Relaxed structures: VW2N3

In VW2N3, every W atom was replaced by Mo or Ta. Each began in the structure of VW2N3, and the atoms and the lattice relaxed within its symmetry.

VW2N3 (R32), relaxed in r2SCAN (our DFT code):
{"group": "R32", "cell": {"a": 4.893, "c": 8.37}, "sites": [["N", "9e", 0, 0.6651, 0.5], ["V", "3a", 0, 0, 0], ["W", "6c", 0, 0, 0.3311]]}

VW2N3 (R32), relaxed in PBEsol (our DFT code):
{"group": "R32", "cell": {"a": 4.871, "c": 8.334}, "sites": [["N", "9e", 0, 0.6645, 0.5], ["V", "3a", 0, 0, 0], ["W", "6c", 0, 0, 0.3312]]}

VW2N3 (R32), relaxed in WC (Quantum ESPRESSO):
{"group": "R32", "cell": {"a": 4.885, "c": 8.361}, "sites": [["N", "9e", 0, 0.6641, 0.5], ["V", "3a", 0, 0, 0], ["W", "6c", 0, 0, 0.3313]]}

VW2N3 (R32), relaxed in MS-PBEl (VASP):
{"group": "R32", "cell": {"a": 4.899, "c": 8.398}, "sites": [["N", "9e", 0, 0.6647, 0.5], ["V", "3a", 0, 0, 0], ["W", "6c", 0, 0, 0.3313]]}

VW2N3 (R32), relaxed in LAK (VASP):
{"group": "R32", "cell": {"a": 4.92, "c": 8.441}, "sites": [["N", "9e", 0, 0.6657, 0.5], ["V", "3a", 0, 0, 0], ["W", "6c", 0, 0, 0.3312]]}

VW2N3 (R32), relaxed in HSE06 (our DFT code):
{"group": "R32", "cell": {"a": 4.867, "c": 8.323}, "sites": [["N", "9e", 0, 0.6652, 0.5], ["V", "3a", 0, 0, 0], ["W", "6c", 0, 0, 0.331]]}

VW2N3 (R32), relaxed in HSE12 (our DFT code):
{"group": "R32", "cell": {"a": 4.86, "c": 8.304}, "sites": [["N", "9e", 0, 0.6656, 0.5], ["V", "3a", 0, 0, 0], ["W", "6c", 0, 0, 0.3307]]}

VMo2N3 (R32), relaxed in WC (Quantum ESPRESSO):
{"group": "R32", "cell": {"a": 4.873, "c": 8.277}, "sites": [["Mo", "6c", 0, 0, 0.3321], ["N", "9e", 0, 0.6616, 0.5], ["V", "3a", 0, 0, 0]]}

VMo2N3 (R32), relaxed in MS-PBEl (VASP):
{"group": "R32", "cell": {"a": 4.9, "c": 8.324}, "sites": [["Mo", "6c", 0, 0, 0.3321], ["N", "9e", 0, 0.6617, 0.5], ["V", "3a", 0, 0, 0]]}

VMo2N3 (R32), relaxed in LAK (VASP):
{"group": "R32", "cell": {"a": 4.94, "c": 8.399}, "sites": [["Mo", "6c", 0, 0, 0.3317], ["N", "9e", 0, 0.662, 0.5], ["V", "3a", 0, 0, 0]]}

VMo2N3 (R32), relaxed in HSE06 (our DFT code):
{"group": "R32", "cell": {"a": 4.853, "c": 8.251}, "sites": [["Mo", "6c", 0, 0, 0.3319], ["N", "9e", 0, 0.662, 0.5], ["V", "3a", 0, 0, 0]]}

VMo2N3 (R32), relaxed in HSE12 (our DFT code):
{"group": "R32", "cell": {"a": 4.843, "c": 8.237}, "sites": [["Mo", "6c", 0, 0, 0.3318], ["N", "9e", 0, 0.6621, 0.5], ["V", "3a", 0, 0, 0]]}

VMo2N3 (R32), relaxed in LDA (SIESTA):
{"group": "R32", "cell": {"a": 4.848, "c": 8.238}, "sites": [["Mo", "6c", 0, 0, 0.3322], ["N", "9e", 0, 0.6615, 0.5], ["V", "3a", 0, 0, 0]]}

VTa2N3 (R32), relaxed in MS-PBEl (VASP):
{"group": "R32", "cell": {"a": 4.996, "c": 8.424}, "sites": [["N", "9e", 0, 0.6678, 0.5], ["Ta", "6c", 0, 0, 0.3306], ["V", "3a", 0, 0, 0]]}

VTa2N3 (R32), relaxed in HSE12 (our DFT code):
{"group": "R32", "cell": {"a": 4.966, "c": 8.366}, "sites": [["N", "9e", 0, 0.6688, 0.5], ["Ta", "6c", 0, 0, 0.33], ["V", "3a", 0, 0, 0]]}

VTa2N3 (R32), held on the lattice of VW2N3, relaxed in r2SCAN (our DFT code):
{"group": "R32", "cell": {"a": 4.893, "c": 8.37}, "sites": [["N", "9e", 0, 0.6667, 0.5], ["Ta", "6c", 0, 0, 0.3308], ["V", "3a", 0, 0, 0]]}

VTa2N3 (R32), held on the lattice of VW2N3, relaxed in PBEsol (our DFT code):
{"group": "R32", "cell": {"a": 4.871, "c": 8.334}, "sites": [["N", "9e", 0, 0.6656, 0.5], ["Ta", "6c", 0, 0, 0.3312], ["V", "3a", 0, 0, 0]]}

VTa2N3 (R32), held on the lattice of VW2N3, relaxed in MS-PBEl (VASP):
{"group": "R32", "cell": {"a": 4.899, "c": 8.398}, "sites": [["N", "9e", 0, 0.6666, 0.5], ["Ta", "6c", 0, 0, 0.331], ["V", "3a", 0, 0, 0]]}

VTa2N3 (R32), held on the lattice of VW2N3, relaxed in LAK (VASP):
{"group": "R32", "cell": {"a": 4.92, "c": 8.44}, "sites": [["N", "9e", 0, 0.6674, 0.5], ["Ta", "6c", 0, 0, 0.3307], ["V", "3a", 0, 0, 0]]}

VTa2N3 (R32), held on the lattice of VW2N3, relaxed in HSE06 (our DFT code):
{"group": "R32", "cell": {"a": 4.867, "c": 8.323}, "sites": [["N", "9e", 0, 0.6672, 0.5], ["Ta", "6c", 0, 0, 0.3305], ["V", "3a", 0, 0, 0]]}

VTa2N3 (R32), held on the lattice of VW2N3, relaxed in HSE12 (our DFT code):
{"group": "R32", "cell": {"a": 4.861, "c": 8.304}, "sites": [["N", "9e", 0, 0.6675, 0.5], ["Ta", "6c", 0, 0, 0.3304], ["V", "3a", 0, 0, 0]]}

VTa2N3 (R32), held on the lattice of VW2N3, relaxed in LDA (SIESTA):
{"group": "R32", "cell": {"a": 4.854, "c": 8.303}, "sites": [["N", "9e", 0, 0.6656, 0.5], ["Ta", "6c", 0, 0, 0.3313], ["V", "3a", 0, 0, 0]]}
